Computed properties of MgZnAl4O8 (R3m)

MgZnAl4O8 was built from MgZnGa4O8 (R3m; itself made from MgGa2O4 by substitution) by replacing Ga by Al.

r2SCAN: meta-GGA DFT (our DFT code), gave the structure
HSE06: hybrid DFT (our DFT code), at the r2SCAN geometry

Computing times, on virtual CPUs of a shared AMD EPYC server
Method | k-points | One run
r2SCAN (our DFT code) | 5×5×5 | 42 s on 1 CPU
SCAN+rVV10 (VASP) | 5×5×5 | not given
r2SCAN+D3(BJ)-ATM (our DFT code) | 5×5×5 | 25 s on 1 CPU
DD-r2SCANH (VASP) | 3×3×3 | not given
HSE06 (our DFT code) | 3×3×3 | 42 s on 1 CPU
HSE06+BSE (VASP) | 5×5×5 | not given
One run is the wall time to compute the 14-atom cell from scratch, at fixed geometry with those k-points, plus any analysis of its bands, orbitals and charges, which differs between methods. One run of DD-r2SCANH (VASP) leaves out the run for its permittivity. The time of a method with +BSE in its name includes its semilocal bands and screening, but not the run whose gap it borrows.

For the thermal conductivity, force constants were fitted to randomly displaced supercells, with k-meshes of their own, for the phonons' Boltzmann equation with three-phonon, four-phonon and isotope scattering. The crystal is perfect, ordered and at its 0 K volume, and conduction and scattering by electrons are left out. With r2SCAN or PBEsol, half of about 90 measured crystals came within a fifth and nine in ten within a factor of 2, not counting the softest and most anharmonic, for which no value is given. A random alloy can conduct several times less than an ordered one, and tens of times less if its masses differ widely. A learned potential lacks long-range dipole forces, and is typically 10 to 25% from DFT.

Property | Method and value
Band gap (eV) | r2SCAN gives 4.71, HSE06 gives 5.84
Formation energy (eV/atom) | r2SCAN gives −3.031
Volume per atom (Å³) | r2SCAN gives 9.37
Mean lattice thermal conductivity at 300 K (W/(m K)) | r2SCAN gives 22.6

In r2SCAN the gap is direct; the valence edge is mainly O p; the conduction edge is mainly Al s and O s. The hybrid DD-r2SCANH in the program VASP disagrees on the band gap, giving 7.73 eV. Excitons were added by the Bethe-Salpeter equation (HSE06+BSE, in VASP), on r2SCAN bands moved rigidly to the gap of HSE06. The equation's k-mesh and limited bands can put its refractive index 5% off, or 10% near the absorption edge. HSE06's gap is often 1 to 3 eV too narrow in a wide-gap crystal, and about 1 eV in a thin film, which puts the excitons too low by as much, and an index up to 15% too high. In HSE06+BSE, the mean refractive index at 589 nm is 1.78.

A sample of this composition has been made, with a cell that fits Fd-3m (Takahashi et al., 2017).

At 0 K, r2SCAN finds no imaginary vibration at the zone centre.

The crystal is trigonal (R3m). Its primitive cell in extended XYZ format, in Å:
14
Lattice="2.8437 1.6418 4.6823 -2.8437 1.6418 4.6823 0 -3.2837 4.6823" pbc="T T T"
O 0 -1.5 5.701
O -1.299 0.75 5.701
O 1.299 0.75 5.701
O 0 0 3.664
O 0 0 10.471
O -1.366 -0.789 8.303
O 1.366 -0.789 8.303
O 0 1.577 8.303
Mg 0 0 7.009
Zn 0 0 1.712
Al -1.392 -0.804 4.693
Al 0 1.607 4.693
Al 1.392 -0.804 4.693
Al 0 0 12.359